Relaxed structures: Nb3Al

In Nb3Al, one Al atom in 8 was replaced by Be, Rh or Re. All runs used one cell of 32 atoms, in which the atoms and the lattice relaxed.

Be substituting for Al in Nb3Al (Pm-3n), 1 in 8, relaxed in r2SCAN:
{"group": "Im-3", "cell": {"a": 10.333}, "sites": [["Al", "6b", 0, 0, 0.5], ["Al", "8c", 0.25, 0.25, 0.25], ["Be", "2a", 0, 0, 0], ["Nb", "24g", 0, 0.122, 0.2458], ["Nb", "24g", 0, 0.3758, 0.2512]]}

Be substituting for Al in Nb3Al (Pm-3n), 1 in 8, relaxed in PBEsol:
{"group": "Im-3", "cell": {"a": 10.257}, "sites": [["Al", "6b", 0, 0, 0.5], ["Al", "8c", 0.25, 0.25, 0.25], ["Be", "2a", 0, 0, 0], ["Nb", "24g", 0, 0.123, 0.2456], ["Nb", "24g", 0, 0.3753, 0.251]]}

Be substituting for Al in Nb3Al (Pm-3n), 1 in 8, relaxed in r2SCAN+SOC:
{"group": "Im-3", "cell": {"a": 10.332}, "sites": [["Al", "6b", 0, 0, 0.5], ["Al", "8c", 0.25, 0.25, 0.25], ["Be", "2a", 0, 0, 0], ["Nb", "24g", 0, 0.1221, 0.246], ["Nb", "24g", 0, 0.3756, 0.2512]]}

Be substituting for Al in Nb3Al (Pm-3n), 1 in 8, relaxed in HSE06:
{"group": "Im-3", "cell": {"a": 10.284}, "sites": [["Al", "6b", 0, 0, 0.5], ["Al", "8c", 0.25, 0.25, 0.25], ["Be", "2a", 0, 0, 0], ["Nb", "24g", 0, 0.1195, 0.2449], ["Nb", "24g", 0, 0.3772, 0.2522]]}

Be substituting for Al in Nb3Al (Pm-3n), 1 in 8, relaxed in HISS:
{"group": "Im-3", "cell": {"a": 10.281}, "sites": [["Al", "6b", 0, 0, 0.5], ["Al", "8c", 0.25, 0.25, 0.25], ["Be", "2a", 0, 0, 0], ["Nb", "24g", 0, 0.1186, 0.2455], ["Nb", "24g", 0, 0.3757, 0.2523]]}

Rh substituting for Al in Nb3Al (Pm-3n), 1 in 8, relaxed in r2SCAN:
{"group": "Im-3", "cell": {"a": 10.353}, "sites": [["Al", "6b", 0, 0, 0.5], ["Al", "8c", 0.25, 0.25, 0.25], ["Nb", "24g", 0, 0.1234, 0.2506], ["Nb", "24g", 0, 0.3737, 0.2489], ["Rh", "2a", 0, 0, 0]]}

Rh substituting for Al in Nb3Al (Pm-3n), 1 in 8, relaxed in PBEsol:
{"group": "Im-3", "cell": {"a": 10.274}, "sites": [["Al", "6b", 0, 0, 0.5], ["Al", "8c", 0.25, 0.25, 0.25], ["Nb", "24g", 0, 0.1237, 0.2499], ["Nb", "24g", 0, 0.3739, 0.2491], ["Rh", "2a", 0, 0, 0]]}

Rh substituting for Al in Nb3Al (Pm-3n), 1 in 8, relaxed in r2SCAN+SOC:
{"group": "Im-3", "cell": {"a": 10.352}, "sites": [["Al", "6b", 0, 0, 0.5], ["Al", "8c", 0.25, 0.25, 0.25], ["Nb", "24g", 0, 0.1234, 0.2507], ["Nb", "24g", 0, 0.3736, 0.2491], ["Rh", "2a", 0, 0, 0]]}

Rh substituting for Al in Nb3Al (Pm-3n), 1 in 8, relaxed in HSE06:
{"group": "Im-3", "cell": {"a": 10.314}, "sites": [["Al", "6b", 0, 0, 0.5], ["Al", "8c", 0.25, 0.25, 0.25], ["Nb", "24g", 0, 0.1228, 0.2513], ["Nb", "24g", 0, 0.3729, 0.2488], ["Rh", "2a", 0, 0, 0]]}

Rh substituting for Al in Nb3Al (Pm-3n), 1 in 8, relaxed in HISS:
{"group": "Im-3", "cell": {"a": 10.308}, "sites": [["Al", "6b", 0, 0, 0.5], ["Al", "8c", 0.25, 0.25, 0.25], ["Nb", "24g", 0, 0.1218, 0.252], ["Nb", "24g", 0, 0.3722, 0.249], ["Rh", "2a", 0, 0, 0]]}

Re substituting for Al in Nb3Al (Pm-3n), 1 in 8, relaxed in r2SCAN:
{"group": "Im-3", "cell": {"a": 10.36}, "sites": [["Al", "6b", 0, 0, 0.5], ["Al", "8c", 0.25, 0.25, 0.25], ["Nb", "24g", 0, 0.1235, 0.2492], ["Nb", "24g", 0, 0.3752, 0.249], ["Re", "2a", 0, 0, 0]]}

Re substituting for Al in Nb3Al (Pm-3n), 1 in 8, relaxed in PBEsol:
{"group": "Im-3", "cell": {"a": 10.281}, "sites": [["Al", "6b", 0, 0, 0.5], ["Al", "8c", 0.25, 0.25, 0.25], ["Nb", "24g", 0, 0.1237, 0.2491], ["Nb", "24g", 0, 0.375, 0.2491], ["Re", "2a", 0, 0, 0]]}

Re substituting for Al in Nb3Al (Pm-3n), 1 in 8, relaxed in r2SCAN+SOC:
{"group": "Im-3", "cell": {"a": 10.36}, "sites": [["Al", "6b", 0, 0, 0.5], ["Al", "8c", 0.25, 0.25, 0.25], ["Nb", "24g", 0, 0.1234, 0.2492], ["Nb", "24g", 0, 0.3753, 0.2492], ["Re", "2a", 0, 0, 0]]}

Re substituting for Al in Nb3Al (Pm-3n), 1 in 8, relaxed in HSE06:
{"group": "Im-3", "cell": {"a": 10.321}, "sites": [["Al", "6b", 0, 0, 0.5], ["Al", "8c", 0.25, 0.25, 0.25], ["Nb", "24g", 0, 0.1229, 0.2493], ["Nb", "24g", 0, 0.3753, 0.2491], ["Re", "2a", 0, 0, 0]]}

Re substituting for Al in Nb3Al (Pm-3n), 1 in 8, relaxed in HISS:
{"group": "Im-3", "cell": {"a": 10.314}, "sites": [["Al", "6b", 0, 0, 0.5], ["Al", "8c", 0.25, 0.25, 0.25], ["Nb", "24g", 0, 0.1228, 0.2492], ["Nb", "24g", 0, 0.3755, 0.2489], ["Re", "2a", 0, 0, 0]]}
